GeBi2S4 (I-4m2)

GeBi2S4 was built from GeSb2Te4 (I-4m2) by replacing Te by S, then replacing Sb by Bi.

How was it computed?
Structure relaxed by PBEsol in the program GPAW. Relaxed separately: the machine-learned potential PET-OMat-S.

Computing times, on virtual CPUs of a shared server
Method | k-points | One run
PBEsol (GPAW) | 7×7×7 | 2.7 min on 2 CPUs
PBE0 (PySCF) | 4×4×4 | not given
PET-OMat-S | n/a | under 1 s on 1 CPU
One run is the wall time to compute the 7-atom cell from scratch, at fixed geometry with those k-points, plus any analysis of its bands, orbitals and charges, which differs between methods.

A machine-learned potential finds that this structure, once disturbed, distorts and gains at least 37 meV per atom. The formation energy's elemental references include the S8 molecule.

Where are the atoms?
data_GeBi2S4
_symmetry_space_group_name_H-M 'I-4m2'
_symmetry_Int_Tables_number 119
_cell_length_a 5.542
_cell_length_b 5.542
_cell_length_c 10.901
_cell_angle_alpha 90
_cell_angle_beta 90
_cell_angle_gamma 90
loop_
_atom_site_label
_atom_site_fract_x
_atom_site_fract_y
_atom_site_fract_z
Ge1 0 0 0
Bi1 0 0 0.5
Bi2 0.5 0 0.25
S1 0 0.5 0.006
S2 0 0 0.2423

Ge has 6 S at 2.64 to 2.77 Å; Bi has 6 S at 2.77 to 2.81 Å.

What is known of its stability?
At 0 K, PET-OMat-S finds it unstable, with imaginary vibration at the zone centre (down to 169i cm⁻¹).

What does the calculation predict?
Property | PBEsol | PET-OMat-S
Formation energy (eV/atom) | −0.268 | −0.206
Volume per atom (Å³) | 23.92 | 25.11

It has no band gap in PBEsol.